Relaxed structures: AlCu

Films of AlCu with (010) faces were cut to different thicknesses. Each has the bulk's composition, and bare surfaces. Indices refer to the conventional cell of the ordered crystal (P21/m). The in-plane lattice was held at the bulk's, and all atoms relaxed.

AlCu (P21/m), relaxed in r2SCAN (our DFT code):
{"group": "P2_1/m", "cell": {"a": 2.808, "b": 4.006, "c": 4.894, "beta": 105.02}, "sites": [["Al", "2e", 0.3512, 0.75, 0.6789], ["Cu", "2e", 0.077, 0.75, 0.1501]]}

AlCu (P21/m), relaxed in PBEsol (our DFT code):
{"group": "P2_1/m", "cell": {"a": 2.839, "b": 3.986, "c": 4.871, "beta": 105.2}, "sites": [["Al", "2e", 0.3537, 0.75, 0.683], ["Cu", "2e", 0.0775, 0.75, 0.152]]}

AlCu (P21/m), relaxed in vdW-DF-C09 (SIESTA):
{"group": "P2_1/m", "cell": {"a": 2.831, "b": 4.027, "c": 4.913, "beta": 104.85}, "sites": [["Al", "2e", 0.354, 0.75, 0.6797], ["Cu", "2e", 0.0769, 0.75, 0.1498]]}

The (010) surface of AlCu (P21/m), 6.0 Å film, relaxed in r2SCAN (our DFT code):
6
Lattice="4.8938 0.068 0 -0.7659 2.7011 0 0 0 16.9812" pbc="T T F"
Cu 0.667 0.183 6.461
Al 3.053 1.008 6.483
Al 1.097 1.777 8.491
Cu 3.484 2.566 8.491
Cu 0.667 0.183 10.52
Al 3.053 1.008 10.498

The (010) surface of AlCu (P21/m), 6.0 Å film, relaxed in PBEsol (our DFT code):
6
Lattice="4.8726 0.0508 0 -0.7726 2.7326 0 0 0 16.9812" pbc="T T F"
Cu 0.671 0.191 6.474
Al 3.049 1.013 6.49
Al 1.061 1.778 8.491
Cu 3.443 2.568 8.491
Cu 0.671 0.191 10.507
Al 3.049 1.013 10.491

The (010) surface of AlCu (P21/m), 6.0 Å film, relaxed in vdW-DF-C09 (SIESTA):
6
Lattice="4.914 0.0706 0 -0.768 2.7256 0 0 0 16.9812" pbc="T T F"
Cu 0.67 0.187 6.436
Al 3.059 1.027 6.431
Al 1.111 1.782 8.491
Cu 3.503 2.583 8.491
Cu 0.67 0.187 10.545
Al 3.059 1.027 10.551

The (010) surface of AlCu (P21/m), 8.0 Å film, relaxed in r2SCAN (our DFT code):
8
Lattice="4.8938 0.068 0 -0.7659 2.7011 0 0 0 18.9717" pbc="T T F"
Cu 0.535 0.181 6.434
Al 2.975 0.999 6.507
Al 1.031 1.774 8.375
Cu 3.401 2.537 8.557
Cu 0.727 0.232 10.415
Al 3.097 0.995 10.597
Al 1.152 1.77 12.465
Cu 3.593 2.588 12.538

The (010) surface of AlCu (P21/m), 8.0 Å film, relaxed in PBEsol (our DFT code):
8
Lattice="4.8726 0.0508 0 -0.7726 2.7326 0 0 0 18.9717" pbc="T T F"
Cu 0.551 0.19 6.449
Al 2.977 1.013 6.514
Al 1.003 1.781 8.385
Cu 3.368 2.553 8.557
Cu 0.732 0.23 10.415
Al 3.097 1.002 10.587
Al 1.123 1.771 12.458
Cu 3.549 2.594 12.523

The (010) surface of AlCu (P21/m), 8.0 Å film, relaxed in vdW-DF-C09 (SIESTA):
8
Lattice="4.914 0.0706 0 -0.768 2.7256 0 0 0 18.9717" pbc="T T F"
Cu 0.564 0.195 6.414
Al 2.985 1.029 6.446
Al 1.059 1.79 8.404
Cu 3.437 2.571 8.527
Cu 0.709 0.226 10.445
Al 3.087 1.006 10.567
Al 1.161 1.767 12.526
Cu 3.582 2.601 12.558

The (010) surface of AlCu (P21/m), 10.0 Å film, relaxed in r2SCAN (our DFT code):
10
Lattice="4.8938 0.068 0 -0.7659 2.7011 0 0 0 20.9623" pbc="T T F"
Cu 0.636 0.197 6.433
Al 3.039 1.012 6.452
Al 1.089 1.773 8.428
Cu 3.477 2.55 8.495
Cu 0.715 0.211 10.481
Al 3.077 0.991 10.481
Al 1.089 1.773 12.535
Cu 3.477 2.55 12.468
Cu 0.636 0.197 14.529
Al 3.039 1.012 14.51

The (010) surface of AlCu (P21/m), 10.0 Å film, relaxed in PBEsol (our DFT code):
10
Lattice="4.8726 0.0508 0 -0.7726 2.7326 0 0 0 20.9623" pbc="T T F"
Cu 0.641 0.203 6.453
Al 3.032 1.017 6.476
Al 1.059 1.777 8.438
Cu 3.441 2.559 8.504
Cu 0.72 0.212 10.481
Al 3.076 0.997 10.481
Al 1.059 1.777 12.524
Cu 3.441 2.559 12.458
Cu 0.641 0.203 14.51
Al 3.032 1.017 14.487

The (010) surface of AlCu (P21/m), 10.0 Å film, relaxed in vdW-DF-C09 (SIESTA):
10
Lattice="4.914 0.0706 0 -0.768 2.7256 0 0 0 20.9623" pbc="T T F"
Cu 0.64 0.204 6.409
Al 3.04 1.036 6.401
Al 1.101 1.78 8.429
Cu 3.497 2.569 8.479
Cu 0.716 0.206 10.481
Al 3.091 1.002 10.481
Al 1.101 1.78 12.533
Cu 3.497 2.569 12.484
Cu 0.64 0.204 14.553
Al 3.04 1.036 14.561

The (010) surface of AlCu (P21/m), 11.9 Å film, relaxed in r2SCAN (our DFT code):
12
Lattice="4.8938 0.068 0 -0.7659 2.7011 0 0 0 22.9529" pbc="T T F"
Cu 0.548 0.191 6.422
Al 2.967 1.009 6.452
Al 1.028 1.772 8.386
Cu 3.403 2.539 8.501
Cu 0.668 0.213 10.444
Al 3.046 0.991 10.503
Al 1.082 1.779 12.45
Cu 3.46 2.556 12.509
Cu 0.725 0.23 14.452
Al 3.1 0.997 14.567
Al 1.161 1.76 16.501
Cu 3.58 2.578 16.531

The (010) surface of AlCu (P21/m), 11.9 Å film, relaxed in PBEsol (our DFT code):
12
Lattice="4.8726 0.0508 0 -0.7726 2.7326 0 0 0 22.9529" pbc="T T F"
Cu 0.568 0.198 6.445
Al 2.973 1.021 6.467
Al 1.002 1.777 8.409
Cu 3.373 2.554 8.51
Cu 0.674 0.213 10.452
Al 3.046 0.997 10.502
Al 1.054 1.786 12.451
Cu 3.426 2.57 12.501
Cu 0.727 0.23 14.443
Al 3.098 1.006 14.544
Al 1.127 1.762 16.486
Cu 3.532 2.586 16.508

The (010) surface of AlCu (P21/m), 11.9 Å film, relaxed in vdW-DF-C09 (SIESTA):
12
Lattice="4.914 0.0706 0 -0.768 2.7256 0 0 0 22.9529" pbc="T T F"
Cu 0.567 0.203 6.39
Al 2.978 1.04 6.383
Al 1.048 1.785 8.392
Cu 3.433 2.566 8.472
Cu 0.668 0.213 10.447
Al 3.058 1.005 10.487
Al 1.088 1.791 12.466
Cu 3.478 2.583 12.506
Cu 0.713 0.23 14.481
Al 3.098 1.011 14.561
Al 1.168 1.756 16.57
Cu 3.579 2.593 16.563
